Relaxed structures: CoCuSn2

In CoCuSn2, every Cu atom was replaced by Ni, Ag or Au. Each began in the structure of CoCuSn2, and the atoms and the lattice relaxed within its symmetry.

CoNiSn2 (P-3m1), relaxed in PBE (CP2K):
{"group": "P-3m1", "cell": {"a": 3.978, "c": 5.187}, "sites": [["Co", "1a", 0, 0, 0], ["Ni", "1b", 0, 0, 0.5], ["Sn", "2d", "1/3", "2/3", 0.246]]}

CoAgSn2 (P-3m1), relaxed in PBE (CP2K):
{"group": "P-3m1", "cell": {"a": 4.173, "c": 5.482}, "sites": [["Ag", "1b", 0, 0, 0.5], ["Co", "1a", 0, 0, 0], ["Sn", "2d", "1/3", "2/3", 0.1988]]}

CoAuSn2 (P-3m1), relaxed in PBE (CP2K):
{"group": "P-3m1", "cell": {"a": 4.177, "c": 5.371}, "sites": [["Au", "1b", 0, 0, 0.5], ["Co", "1a", 0, 0, 0], ["Sn", "2d", "1/3", "2/3", 0.2087]]}

CoAuSn2 (P-3m1), held on the lattice of CoCuSn2, relaxed in PBEsol (VASP):
{"group": "P-3m1", "cell": {"a": 3.974, "c": 5.053}, "sites": [["Au", "1b", 0, 0, 0.5], ["Co", "1a", 0, 0, 0], ["Sn", "2d", "1/3", "2/3", 0.2091]]}

CoAuSn2 (P-3m1), held on the lattice of CoCuSn2, relaxed in PBE (CP2K):
{"group": "P-3m1", "cell": {"a": 4.085, "c": 5.153}, "sites": [["Au", "1b", 0, 0, 0.5], ["Co", "1a", 0, 0, 0], ["Sn", "2d", "1/3", "2/3", 0.2102]]}
